Relaxed structures: PbSnO2

In PbSnO2, every Pb atom was replaced by Ca or Sr. Each began in the structure of PbSnO2, and the atoms and the lattice relaxed within its symmetry.

CaSnO2 (R3m), unstable to distortion according to a learned potential, relaxed in PBE (VASP):
{"group": "R3m", "cell": {"a": 3.956, "c": 15.53}, "sites": [["Ca", "3a", 0, 0, 0.9939], ["O", "3a", 0, 0, 0.1522], ["O", "3a", 0, 0, 0.6189], ["Sn", "3a", 0, 0, 0.485]]}

SrSnO2 (R3m), unstable to distortion according to a learned potential, relaxed in PBE (VASP):
{"group": "R3m", "cell": {"a": 4.077, "c": 16.195}, "sites": [["O", "3a", 0, 0, 0.1542], ["O", "3a", 0, 0, 0.6145], ["Sn", "3a", 0, 0, 0.4875], ["Sr", "3a", 0, 0, 0.9938]]}
